Crystal record: ZrW3Si2Ge2 (Pmm2)

ZrW3Si2Ge2 was built from ZrTi3Si2Ge2 (Pmm2; itself made from TiSi by substitution) by replacing Ti by W.

Method
We optimised the atoms and lattice with plane-wave PBEsol in GPAW, keeping the symmetry. For comparison we relaxed it with the machine-learned potential PET-OMat-S.

Computing times, on virtual CPUs of a shared server
Method | k-points | One run
PBEsol (GPAW) | 9×5×8 | 4 min on 2 CPUs
r2SCAN (VASP) | 9×5×8 | not given
PET-OMat-S | n/a | under 1 s on 1 CPU
One run is the wall time to compute the 8-atom cell from scratch, at fixed geometry with those k-points, plus any analysis of its bands, orbitals and charges, which differs between methods.

The cell's proportions changed by 37% as it relaxed. The density of states is a broadened average over interpolated bands, and can be 20% or more from the value at the Fermi level itself.

Properties
Property | PBEsol | PET-OMat-S
Formation energy (eV/atom) | −0.099 | −0.032
Volume per atom (Å³) | 15.75 | 16.41
Bulk modulus (GPa) | n/a | 171
Density of states at E_F (states/eV per atom) | 0.46 | n/a

It has no band gap in PBEsol, and the states at the Fermi level are mainly W d.

Stability
At 0 K, PET-OMat-S finds no imaginary vibration in a supercell of 64 atoms.

Structure
{"space_group": "Pmm2 (No. 25)", "abc_angstrom": [3.112, 7.757, 5.22], "angles": [90, 90, 90], "sites": [["Si", "2g", 0, 0.2464, 0.4798], ["W", "1d", 0.5, 0.5, 0.6242], ["W", "1c", 0.5, 0, 0.6249], ["W", "1a", 0, 0, 0.1412], ["Ge", "2h", 0.5, 0.2371, 0.9627], ["Zr", "1b", 0, 0.5, 0.1308]]}